Monoclinic CsRbH4As2 from first principles

This crystal was modelled from CsKH4N2 (Pm) by replacing K by Rb, then replacing N by As.

r2SCAN: meta-GGA DFT (our DFT code), gave the structure
HSE06: hybrid DFT (our DFT code), at the r2SCAN geometry
PBEsol: plane-wave DFT (our DFT code), relaxed for itself

Computing times, on virtual CPUs of a shared Intel Xeon server
Method | k-points | One run
r2SCAN (our DFT code) | 5×6×4 | 2.8 min on 2 CPUs
PBEsol (our DFT code) | 5×6×4 | 94 s on 1 CPU
r2SCAN+rVV10 (our DFT code) | 5×6×4 | 2.1 min on 1 CPU
B3PW91 (VASP) | 3×4×2 | not given
HSE06 (our DFT code) | 3×3×2 | 2.6 min on 1 CPU
One run is the wall time to compute the 8-atom cell from scratch, at fixed geometry with those k-points, plus any analysis of its bands, orbitals and charges, which differs between methods. Semilocal runs correct the energies, forces and stresses of HSE06 (our DFT code) for a coarse k-mesh, and a single run's time leaves them out.

The relaxed crystal lies within 0.1 Å of the higher symmetry Pmm2. In a test of crystals so near a higher symmetry, about one in twenty had stopped over 1 meV per atom short of its minimum. The HSE06 k-mesh is coarse, which can put its gap about 0.05 eV off.

The crystal is monoclinic (Pm). Its primitive cell in POSCAR format:
CsRbH4As2
1.0
5.8756 0 0.5421
0 4.7482 0
-0.6817 0 7.5858
H As Rb Cs
4 2 1 1
Direct
0.5478 0.2695 0.8304
0.5478 0.7305 0.8304
0.0524 0.2308 0.5782
0.0524 0.7692 0.5782
0.0513 0 0.439
0.5453 0.5 0.9699
0.5507 0.5 0.4506
0.0461 0 0.9594

Property | Method and value
Band gap (eV) | r2SCAN gives 1.97, HSE06 gives 2.37, PBEsol gives 1.42
Formation energy (eV/atom) | r2SCAN gives −0.312, PBEsol gives −0.221
Volume per atom (Å³) | r2SCAN gives 26.67, PBEsol gives 25.28
Harmonic-mean electron mass (m_e) | r2SCAN gives 0.359, HSE06 gives 0.347, PBEsol gives 0.315

In r2SCAN the gap is direct; the valence edge is mainly As p; the conduction edge is mainly Rb s, Cs s and As s. r2SCAN+rVV10 in our DFT code disagrees on the harmonic-mean electron mass, giving 0.609 m_e. Local-orbital BLYP in the program SIESTA disagrees on the volume per atom, giving 28.81 Å³. PBEsol in the program Quantum ESPRESSO has no result, as its relaxation didn't settle in 14 steps. Local-orbital LDA in the program CP2K has no result, as its relaxation didn't settle in 14 steps.

At 0 K, r2SCAN finds a vibration that is very soft or unstable.